Relaxed structures: Sn

In pure Sn, one Sn atom in 32 was replaced by Ga, Ge or As. All runs used one cell of 32 atoms, in which the atoms and the lattice relaxed.

Ga substituting for Sn in Sn (Fd-3m), 1 in 32, relaxed in PBEsol (VASP):
{"group": "I-43m", "cell": {"a": 13.008}, "sites": [["Ga", "2a", 0, 0, 0], ["Sn", "6b", 0, 0, 0.5], ["Sn", "8c", 0.1176, 0.1176, 0.8824], ["Sn", "24g", 0.002, 0.248, 0.752], ["Sn", "24g", 0.1255, 0.1255, 0.3742]]}

Ge substituting for Sn in Sn (Fd-3m), 1 in 32, relaxed in PBEsol (VASP):
{"group": "I-43m", "cell": {"a": 13.022}, "sites": [["Ge", "2a", 0, 0, 0], ["Sn", "6b", 0, 0, 0.5], ["Sn", "8c", 0.119, 0.119, 0.881], ["Sn", "24g", 0.0001, 0.2481, 0.2481], ["Sn", "24g", 0.1248, 0.374, 0.626]]}

As substituting for Sn in Sn (Fd-3m), 1 in 32, relaxed in PBEsol (VASP):
{"group": "I-43m", "cell": {"a": 13.053}, "sites": [["As", "2a", 0, 0, 0], ["Sn", "6b", 0, 0, 0.5], ["Sn", "8c", 0.1212, 0.1212, 0.8788], ["Sn", "24g", 0.0019, 0.2484, 0.2484], ["Sn", "24g", 0.124, 0.3738, 0.6262]]}
